Relaxed structures: TmN

Shear strain was applied to TmN between [001] and [110]. The strain is the decrease of the right angle between them, in hundredths of a radian. Only the atoms relaxed in the strained cells.

TmN (Fm-3m), +1.2% shear strain between [001] and [110], spin-polarized, relaxed in PBE (VASP):
{"group": "C2/m", "cell": {"a": 5.877, "b": 3.412, "c": 3.412, "beta": 124.81}, "sites": [["N", "2a", 0, 0, 0], ["Tm", "2d", 0, 0.5, 0.5]]}

TmN (Fm-3m), +2.4% shear strain between [001] and [110], spin-polarized, relaxed in PBE (VASP):
{"group": "C2/m", "cell": {"a": 5.843, "b": 3.412, "c": 3.412, "beta": 124.35}, "sites": [["N", "2a", 0, 0, 0], ["Tm", "2d", 0, 0.5, 0.5]]}

TmN (Fm-3m), +3.6% shear strain between [001] and [110], spin-polarized, relaxed in PBE (VASP):
{"group": "C2/m", "cell": {"a": 5.81, "b": 3.412, "c": 3.413, "beta": 123.88}, "sites": [["N", "2a", 0, 0, 0], ["Tm", "2d", 0, 0.5, 0.5]]}
